Relaxed structures: La2Rh2Ag

Biaxial strain was applied to La2Rh2Ag in the (001) plane. Positive strain is tensile. Indices refer to the conventional cell of the ordered crystal (P2/m). The atoms and the rest of the lattice relaxed, so that the only stress is the imposed one.

La2Rh2Ag (P2/m), relaxed in HSE06:
{"group": "P2/m", "cell": {"a": 4.034, "b": 3.874, "c": 7.857, "beta": 104.82}, "sites": [["Ag", "1e", 0.5, 0.5, 0], ["La", "2m", 0.144, 0, 0.2851], ["Rh", "2n", 0.3165, 0.5, 0.6365]]}

La2Rh2Ag (P2/m), relaxed in HSE12s:
{"group": "P2/m", "cell": {"a": 4.043, "b": 3.865, "c": 7.876, "beta": 104.8}, "sites": [["Ag", "1e", 0.5, 0.5, 0], ["La", "2m", 0.1442, 0, 0.2862], ["Rh", "2n", 0.3167, 0.5, 0.6364]]}

La2Rh2Ag (P2/m), -2.4% biaxial strain in the (001) plane, relaxed in r2SCAN:
{"group": "P2/m", "cell": {"a": 3.929, "b": 3.787, "c": 7.96, "beta": 104.19}, "sites": [["Ag", "1e", 0.5, 0.5, 0], ["La", "2m", 0.1411, 0, 0.2818], ["Rh", "2n", 0.3195, 0.5, 0.6393]]}

La2Rh2Ag (P2/m), -2.4% biaxial strain in the (001) plane, relaxed in PBEsol (doubtful: it relaxed to a cell whose proportions differ from the given one's by over 8%):
{"group": "P2/m", "cell": {"a": 3.892, "b": 3.75, "c": 7.813, "beta": 104.39}, "sites": [["Ag", "1e", 0.5, 0.5, 0], ["La", "2m", 0.1392, 0, 0.2789], ["Rh", "2n", 0.3183, 0.5, 0.6362]]}

La2Rh2Ag (P2/m), -1.2% biaxial strain in the (001) plane, relaxed in r2SCAN:
{"group": "P2/m", "cell": {"a": 3.977, "b": 3.834, "c": 7.901, "beta": 104.48}, "sites": [["Ag", "1e", 0.5, 0.5, 0], ["La", "2m", 0.1416, 0, 0.2829], ["Rh", "2n", 0.3194, 0.5, 0.6389]]}

La2Rh2Ag (P2/m), -1.2% biaxial strain in the (001) plane, relaxed in PBEsol (doubtful: it relaxed to a cell whose proportions differ from the given one's by over 8%):
{"group": "P2/m", "cell": {"a": 3.94, "b": 3.796, "c": 7.756, "beta": 104.72}, "sites": [["Ag", "1e", 0.5, 0.5, 0], ["La", "2m", 0.1403, 0, 0.2801], ["Rh", "2n", 0.3177, 0.5, 0.6358]]}

La2Rh2Ag (P2/m), -1.2% biaxial strain in the (001) plane, relaxed in HSE06:
{"group": "P2/m", "cell": {"a": 3.979, "b": 3.829, "c": 7.929, "beta": 104.44}, "sites": [["Ag", "1e", 0.5, 0.5, 0], ["La", "2m", 0.1431, 0, 0.2841], ["Rh", "2n", 0.3177, 0.5, 0.6379]]}

La2Rh2Ag (P2/m), -1.2% biaxial strain in the (001) plane, relaxed in HSE12s:
{"group": "P2/m", "cell": {"a": 3.985, "b": 3.822, "c": 7.952, "beta": 104.42}, "sites": [["Ag", "1e", 0.5, 0.5, 0], ["La", "2m", 0.1433, 0, 0.2851], ["Rh", "2n", 0.3178, 0.5, 0.6377]]}

La2Rh2Ag (P2/m), +1.2% biaxial strain in the (001) plane, relaxed in r2SCAN:
{"group": "P2/m", "cell": {"a": 4.074, "b": 3.927, "c": 7.774, "beta": 105.09}, "sites": [["Ag", "1e", 0.5, 0.5, 0], ["La", "2m", 0.143, 0, 0.2848], ["Rh", "2n", 0.3175, 0.5, 0.6362]]}

La2Rh2Ag (P2/m), +1.2% biaxial strain in the (001) plane, relaxed in PBEsol (doubtful: it relaxed to a cell whose proportions differ from the given one's by over 8%):
{"group": "P2/m", "cell": {"a": 4.036, "b": 3.889, "c": 7.62, "beta": 105.31}, "sites": [["Ag", "1e", 0.5, 0.5, 0], ["La", "2m", 0.1409, 0, 0.2814], ["Rh", "2n", 0.316, 0.5, 0.6322]]}

La2Rh2Ag (P2/m), +1.2% biaxial strain in the (001) plane, relaxed in HSE06:
{"group": "P2/m", "cell": {"a": 4.076, "b": 3.922, "c": 7.81, "beta": 105.13}, "sites": [["Ag", "1e", 0.5, 0.5, 0], ["La", "2m", 0.1419, 0, 0.286], ["Rh", "2n", 0.3191, 0.5, 0.6352]]}

La2Rh2Ag (P2/m), +1.2% biaxial strain in the (001) plane, relaxed in HSE12s:
{"group": "P2/m", "cell": {"a": 4.082, "b": 3.915, "c": 7.831, "beta": 105.07}, "sites": [["Ag", "1e", 0.5, 0.5, 0], ["La", "2m", 0.1446, 0, 0.2871], ["Rh", "2n", 0.3161, 0.5, 0.6351]]}

La2Rh2Ag (P2/m), +2.4% biaxial strain in the (001) plane, relaxed in r2SCAN:
{"group": "P2/m", "cell": {"a": 4.122, "b": 3.974, "c": 7.7, "beta": 105.45}, "sites": [["Ag", "1e", 0.5, 0.5, 0], ["La", "2m", 0.1431, 0, 0.2851], ["Rh", "2n", 0.3165, 0.5, 0.6336]]}

La2Rh2Ag (P2/m), +2.4% biaxial strain in the (001) plane, relaxed in PBEsol (doubtful: it relaxed to a cell whose proportions differ from the given one's by over 8%):
{"group": "P2/m", "cell": {"a": 4.083, "b": 3.935, "c": 7.55, "beta": 105.62}, "sites": [["Ag", "1e", 0.5, 0.5, 0], ["La", "2m", 0.1411, 0, 0.2817], ["Rh", "2n", 0.3145, 0.5, 0.6294]]}

La2Rh2Ag (P2/m), +2.4% biaxial strain in the (001) plane, relaxed in HSE06:
{"group": "P2/m", "cell": {"a": 4.124, "b": 3.969, "c": 7.753, "beta": 105.41}, "sites": [["Ag", "1e", 0.5, 0.5, 0], ["La", "2m", 0.1427, 0, 0.2865], ["Rh", "2n", 0.3175, 0.5, 0.6331]]}

La2Rh2Ag (P2/m), +2.4% biaxial strain in the (001) plane, relaxed in HSE12s:
{"group": "P2/m", "cell": {"a": 4.131, "b": 3.961, "c": 7.777, "beta": 105.39}, "sites": [["Ag", "1e", 0.5, 0.5, 0], ["La", "2m", 0.1436, 0, 0.2879], ["Rh", "2n", 0.3175, 0.5, 0.6334]]}

La2Rh2Ag (P2/m), +2.4% biaxial strain in the (001) plane, other dimensions held, relaxed in r2SCAN:
{"group": "P2/m", "cell": {"a": 4.122, "b": 3.974, "c": 7.857, "beta": 105.17}, "sites": [["Ag", "1e", 0.5, 0.5, 0], ["La", "2m", 0.1443, 0, 0.2878], ["Rh", "2n", 0.3177, 0.5, 0.6362]]}

La2Rh2Ag (P2/m), +2.4% biaxial strain in the (001) plane, other dimensions held, relaxed in PBEsol (doubtful: it relaxed to a cell whose proportions differ from the given one's by over 8%):
{"group": "P2/m", "cell": {"a": 4.083, "b": 3.935, "c": 7.704, "beta": 105.33}, "sites": [["Ag", "1e", 0.5, 0.5, 0], ["La", "2m", 0.1425, 0, 0.285], ["Rh", "2n", 0.316, 0.5, 0.6322]]}

La2Rh2Ag (P2/m), +2.4% biaxial strain in the (001) plane, other dimensions held, relaxed in HSE06:
{"group": "P2/m", "cell": {"a": 4.124, "b": 3.969, "c": 7.88, "beta": 105.17}, "sites": [["Ag", "1e", 0.5, 0.5, 0], ["La", "2m", 0.1432, 0, 0.2888], ["Rh", "2n", 0.3191, 0.5, 0.6348]]}

La2Rh2Ag (P2/m), +2.4% biaxial strain in the (001) plane, other dimensions held, relaxed in HSE12s:
{"group": "P2/m", "cell": {"a": 4.131, "b": 3.961, "c": 7.903, "beta": 105.15}, "sites": [["Ag", "1e", 0.5, 0.5, 0], ["La", "2m", 0.1441, 0, 0.2899], ["Rh", "2n", 0.3187, 0.5, 0.6347]]}
